Relaxed structures: Ga3AlO6

One point defect at a time was put into Ga3AlO6: O vacancy (site 6 of 6); O interstitial. The perfect cell has 30 atoms. Its lattice was held, and the atoms relaxed.

A neutral O interstitial in Ga3AlO6 (Cm), 30-atom cell, relaxed in PBEsol (VASP):
31
Lattice="-1.3814 3.0064 5.607 -4.6926 1.5032 -5.5937 -6.074 -4.5095 0.0133" pbc="T T T"
O -5.011 -0.033 -4.124
Al -9.338 -1.407 -3.719
O -7.498 -1.52 -3.18
O -3.394 1.461 -2.506
O -9.468 -0.02 -2.436
Ga -7.622 -3.078 -1.752
Ga -7.539 -0.045 -1.714
O -5.643 -0.001 -1.427
O -5.68 2.928 -1.309
Ga -4.724 -1.536 -1.045
Ga -4.608 1.468 -1.03
O -7.838 -1.583 -0.618
O -1.892 -0.044 -0.517
O -7.955 1.43 -0.53
O -10.511 0.512 0.43
O -4.309 -1.481 0.716
O -9.78 -0.708 0.679
O -4.241 1.364 0.757
Ga -7.571 -1.505 1.19
Ga -1.36 -0.018 1.248
Ga -7.453 1.474 1.234
O -6.466 -0.051 1.485
O -6.494 -2.977 1.576
Al -4.606 -0.06 1.84
Al -4.595 2.81 1.93
O -2.756 -0.077 2.497
O -2.724 2.839 2.602
O -4.796 1.411 3.209
O -7.13 0.038 4.049
Ga -2.889 1.416 3.951
Ga -6.215 -1.501 4.286
